Crystal record: BiAs3S6 (P21/m)

The starting structure is a calculated one from the Alexandria database (agm006039272).

We optimised the atoms and lattice with plane-wave r2SCAN+D3(BJ) in our DFT code, keeping the symmetry. For comparison we relaxed it with the hybrid HSE06+D3 (VASP).

Computing times, on virtual CPUs of a shared AMD EPYC server
Method | k-points | One run
r2SCAN+D3(BJ) (our DFT code) | 2×6×2 | 57 s on 2 CPUs
r2SCAN+D3(BJ) (GPAW) | 2×6×2 | not given
r2SCAN+rVV10+SOC (our DFT code) | 2×6×2 | 49 s on 6 CPUs
HSE06+D3 (VASP) | 1×3×1 | not given
HSE12 (our DFT code) | 2×5×2 | 2 min on 2 CPUs
One run is the wall time to compute the 20-atom cell from scratch, at fixed geometry with those k-points, plus any analysis of its bands, orbitals and charges, which differs between methods. Semilocal runs correct the energies, forces and stresses of HSE06+D3 (VASP) and HSE12 (our DFT code) for a coarse k-mesh, and a single run's time leaves them out.

Spin-orbit coupling is left out of the properties listed below, though the crystal holds Bi. The formation energy's elemental references include the S8 molecule. HSE06+D3 (VASP): In tests on layered crystals, this functional mostly had a layer's own lattice within 1%, but put the layers 2 to 3% too far apart. The HSE06+D3 k-mesh is coarse, which can put its gap about 0.1 eV off.

The crystal is monoclinic (P21/m). Its primitive cell in POSCAR format:
BiAs3S6
1.0
11.2841 0 0.0549
0 3.681 0
-3.7556 0 10.8727
S As Bi
12 6 2
Direct
0.1402 0.75 0.4791
0.8598 0.25 0.5209
0.2473 0.75 0.8011
0.7527 0.25 0.1989
0.5627 0.75 0.4023
0.4373 0.25 0.5977
0.6031 0.75 0.9398
0.3969 0.25 0.0602
0.746 0.75 0.724
0.254 0.25 0.276
0.9771 0.75 0.1244
0.0229 0.25 0.8756
0.3631 0.75 0.4461
0.6369 0.25 0.5539
0.6049 0.75 0.1353
0.3951 0.25 0.8647
0.9178 0.75 0.6623
0.0822 0.25 0.3377
0.1755 0.75 0.0097
0.8245 0.25 0.9903

At 0 K, rVV10 in our DFT code finds a vibration that is very soft or unstable.

Property | Method and value
Band gap (eV) | r2SCAN+D3(BJ) gives 1.01, HSE06+D3 gives 1.40
Formation energy (eV/atom) | r2SCAN+D3(BJ) gives −0.250
Volume per atom (Å³) | r2SCAN+D3(BJ) gives 22.62, HSE06+D3 gives 22.54
Harmonic-mean electron mass (m_e) | r2SCAN+D3(BJ) gives 0.452

In r2SCAN+D3(BJ) the gap is indirect; the valence edge is mainly S p. rVV10 in our DFT code disagrees on the harmonic-mean electron mass, giving 0.259 m_e. The machine-learned potential PET-OMAD-S+D3(BJ) disagrees on the volume per atom, giving 20.26 Å³.